Relaxed structures: Zn3S2Se

One point defect at a time was put into Zn3S2Se: S vacancy (site 1 of 4); Zn vacancy (site 2 of 6); Li interstitial. The perfect cell has 36 atoms. Its lattice was held, and the atoms relaxed.

Zn3S2Se (P3m1), relaxed in PBEsol (GPAW):
{"group": "P3m1", "cell": {"a": 3.848, "c": 18.905}, "sites": [["S", "1a", 0, 0, 0.1301], ["S", "1b", "1/3", "2/3", 0.2919], ["S", "1c", "2/3", "1/3", 0.4538], ["S", "1c", "2/3", "1/3", 0.792], ["Se", "1a", 0, 0, 0.6218], ["Se", "1b", "1/3", "2/3", 0.9596], ["Zn", "1a", 0, 0, 0.0076], ["Zn", "1a", 0, 0, 0.4927], ["Zn", "1b", "1/3", "2/3", 0.1691], ["Zn", "1b", "1/3", "2/3", 0.8307], ["Zn", "1c", "2/3", "1/3", 0.3309], ["Zn", "1c", "2/3", "1/3", 0.6697]]}

A neutral S vacancy (site 1 of 4) in Zn3S2Se (P3m1), 36-atom cell, relaxed in PBEsol (GPAW):
35
Lattice="5.772 3.3325 0 0 -6.665 0 0 0 -18.9052" pbc="T T T"
Zn 1.899 -3.31 -18.734
Zn 5.74 -3.322 -18.734
Zn 3.819 0.017 -18.737
S 1.857 -3.265 -16.401
S 5.68 -3.308 -16.401
S 3.784 0.037 -16.408
Zn 5.722 -1.082 -15.663
Zn 3.738 -4.421 -15.608
Zn 1.85 -1.027 -15.608
S 3.665 -4.421 -13.262
S 5.69 -1.064 -13.337
S 1.813 -0.963 -13.262
Zn 3.742 -2.15 -12.653
Zn 5.657 1.167 -12.653
Zn 1.735 -5.445 -12.175
S 3.866 -2.332 -10.339
S 0.105 -2.182 -10.339
Zn 0.34 -6.39 -9.859
Zn 1.856 -3.765 -9.859
Zn 4.26 -0.238 -9.491
Se 1.994 -3.419 -7.34
Se 0.11 -0.018 -7.34
Se 3.885 -0.022 -7.148
Zn 3.925 -2.312 -6.37
Zn 0.116 -2.244 -6.37
Zn 1.919 -5.551 -6.254
S 3.879 -2.251 -4.025
S 0.041 -2.234 -4.025
S 1.952 1.095 -3.953
Zn 0.013 -4.451 -3.229
Zn 1.956 -1.142 -3.23
Zn 3.891 2.209 -3.23
Se 3.824 -4.43 -0.775
Se 1.901 -1.097 -0.775
Se 5.748 -1.097 -0.77

A neutral Zn vacancy (site 2 of 6) in Zn3S2Se (P3m1), 36-atom cell, spin-polarized, relaxed in PBEsol (GPAW):
{"group": "P31m", "cell": {"a": 6.665, "c": 18.905}, "sites": [["S", "1a", 0, 0, 0.2082], ["S", "1a", 0, 0, 0.5511], ["S", "2b", "1/3", "2/3", 0.2087], ["S", "2b", "1/3", "2/3", 0.5466], ["S", "3c", 0, 0.3311, 0.7052], ["S", "3c", 0, 0.6672, 0.8684], ["Se", "3c", 0, 0.3335, 0.04], ["Se", "3c", 0, 0.6674, 0.3801], ["Zn", "1a", 0, 0, 0.3309], ["Zn", "2b", "1/3", "2/3", 0.3316], ["Zn", "2b", "1/3", "2/3", 0.6722], ["Zn", "3c", 0, 0.3334, 0.8255], ["Zn", "3c", 0, 0.3336, 0.1691], ["Zn", "3c", 0, 0.6668, 0.9897], ["Zn", "3c", 0, 0.6746, 0.5129]]}

A neutral Li interstitial in Zn3S2Se (P3m1), 36-atom cell, relaxed in PBEsol (GPAW):
{"group": "P31m", "cell": {"a": 6.665, "c": 18.905}, "sites": [["Li", "1a", 0, 0, 0.4489], ["S", "1a", 0, 0, 0.7102], ["S", "2b", "1/3", "2/3", 0.7075], ["S", "3c", 0, 0.3342, 0.8693], ["S", "3c", 0, 0.6666, 0.206], ["S", "3c", 0, 0.683, 0.5472], ["Se", "1a", 0, 0, 0.0388], ["Se", "2b", "1/3", "2/3", 0.0391], ["Se", "3c", 0, 0.3362, 0.3786], ["Zn", "1a", 0, 0, 0.1669], ["Zn", "1a", 0, 0, 0.8328], ["Zn", "2b", "1/3", "2/3", 0.1672], ["Zn", "2b", "1/3", "2/3", 0.8308], ["Zn", "3c", 0, 0.3338, 0.9914], ["Zn", "3c", 0, 0.3584, 0.5112], ["Zn", "3c", 0, 0.6691, 0.6717], ["Zn", "3c", 0, 0.6703, 0.3266]]}

A neutral Li interstitial in Zn3S2Se (P3m1), 36-atom cell, relaxed in r2SCAN (VASP):
{"group": "P31m", "cell": {"a": 6.711, "c": 19.025}, "sites": [["Li", "1a", 0, 0, 0.4484], ["S", "1a", 0, 0, 0.7098], ["S", "2b", "1/3", "2/3", 0.7075], ["S", "3c", 0, 0.3339, 0.8695], ["S", "3c", 0, 0.6663, 0.2063], ["S", "3c", 0, 0.6831, 0.5468], ["Se", "1a", 0, 0, 0.039], ["Se", "2b", "1/3", "2/3", 0.0391], ["Se", "3c", 0, 0.3344, 0.3786], ["Zn", "1a", 0, 0, 0.1672], ["Zn", "1a", 0, 0, 0.8323], ["Zn", "2b", "1/3", "2/3", 0.1671], ["Zn", "2b", "1/3", "2/3", 0.831], ["Zn", "3c", 0, 0.3336, 0.9917], ["Zn", "3c", 0, 0.359, 0.5113], ["Zn", "3c", 0, 0.6682, 0.3269], ["Zn", "3c", 0, 0.669, 0.6713]]}
